Relaxed structures: InGaAl2O6

In InGaAl2O6, a fraction x of the Al atoms was replaced by Sc. Every composition used one cell of 10 atoms with 2 of these sites, and the atoms and the lattice relaxed.

InGaAl2O6 (Cm), relaxed in PBEsol (VASP):
{"group": "Cm", "cell": {"a": 12.344, "b": 3.074, "c": 5.857, "beta": 102.96}, "sites": [["Al", "2a", 0.0997, 0, 0.8024], ["Al", "2a", 0.1544, 0.5, 0.3086], ["Ga", "2a", 0.4148, 0.5, 0.2057], ["In", "2a", 0.346, 0, 0.6778], ["O", "2a", 0.023, 0.5, 0.7592], ["O", "2a", 0.1538, 0, 0.1123], ["O", "2a", 0.1638, 0, 0.5514], ["O", "2a", 0.3175, 0.5, 0.4088], ["O", "2a", 0.3286, 0.5, 0.91], ["O", "2a", 0.4984, 0, 0.2638]]}

InGaAl2O6 (Cm), relaxed in PBE (SIESTA):
{"group": "Cm", "cell": {"a": 12.487, "b": 3.123, "c": 5.934, "beta": 102.86}, "sites": [["Al", "2a", 0.1013, 0, 0.8043], ["Al", "2a", 0.1541, 0.5, 0.3094], ["Ga", "2a", 0.4147, 0.5, 0.2024], ["In", "2a", 0.3471, 0, 0.6768], ["O", "2a", 0.025, 0.5, 0.7621], ["O", "2a", 0.1536, 0, 0.114], ["O", "2a", 0.1634, 0, 0.55], ["O", "2a", 0.3172, 0.5, 0.4081], ["O", "2a", 0.3256, 0.5, 0.9081], ["O", "2a", 0.4981, 0, 0.2648]]}

InGaScAlO6 (Cm), relaxed in PBEsol (VASP):
{"group": "Cm", "cell": {"a": 12.848, "b": 3.169, "c": 5.928, "beta": 101.87}, "sites": [["Al", "2a", 0.4084, 0.5, 0.2091], ["Ga", "2a", 0.0875, 0, 0.7907], ["In", "2a", 0.1529, 0.5, 0.3131], ["O", "2a", 0.011, 0.5, 0.7426], ["O", "2a", 0.1621, 0, 0.0869], ["O", "2a", 0.1736, 0, 0.5737], ["O", "2a", 0.3322, 0.5, 0.4317], ["O", "2a", 0.3467, 0.5, 0.9115], ["O", "2a", 0.4792, 0, 0.2475], ["Sc", "2a", 0.3465, 0, 0.6931]]}

InGaScAlO6 (Cm), relaxed in PBE (SIESTA):
{"group": "Cm", "cell": {"a": 13.032, "b": 3.215, "c": 5.998, "beta": 101.82}, "sites": [["Al", "2a", 0.4064, 0.5, 0.2073], ["Ga", "2a", 0.088, 0, 0.7926], ["In", "2a", 0.1515, 0.5, 0.3138], ["O", "2a", 0.0109, 0.5, 0.7424], ["O", "2a", 0.1651, 0, 0.0883], ["O", "2a", 0.1748, 0, 0.5751], ["O", "2a", 0.3323, 0.5, 0.4338], ["O", "2a", 0.3466, 0.5, 0.9084], ["O", "2a", 0.4771, 0, 0.2454], ["Sc", "2a", 0.3473, 0, 0.6928]]}

InGaSc2O6 (Cm), relaxed in PBEsol (VASP):
{"group": "Cm", "cell": {"a": 12.006, "b": 3.186, "c": 6.523, "beta": 107.03}, "sites": [["Ga", "2a", 0.3772, 0.5, 0.1843], ["In", "2a", 0.3537, 0, 0.6744], ["O", "2a", 0.0325, 0.5, 0.7968], ["O", "2a", 0.1628, 0, 0.5298], ["O", "2a", 0.1908, 0, 0.1435], ["O", "2a", 0.2973, 0.5, 0.8812], ["O", "2a", 0.3401, 0.5, 0.4473], ["O", "2a", 0.4648, 0, 0.2105], ["Sc", "2a", 0.1354, 0, 0.8235], ["Sc", "2a", 0.1456, 0.5, 0.3088]]}

InGaSc2O6 (Cm), relaxed in PBE (SIESTA):
{"group": "Cm", "cell": {"a": 12.274, "b": 3.241, "c": 6.574, "beta": 106.68}, "sites": [["Ga", "2a", 0.3815, 0.5, 0.1848], ["In", "2a", 0.354, 0, 0.6751], ["O", "2a", 0.0325, 0.5, 0.7892], ["O", "2a", 0.1646, 0, 0.5341], ["O", "2a", 0.1836, 0, 0.1417], ["O", "2a", 0.2983, 0.5, 0.8836], ["O", "2a", 0.3375, 0.5, 0.4432], ["O", "2a", 0.4681, 0, 0.2127], ["Sc", "2a", 0.1329, 0, 0.8237], ["Sc", "2a", 0.147, 0.5, 0.312]]}
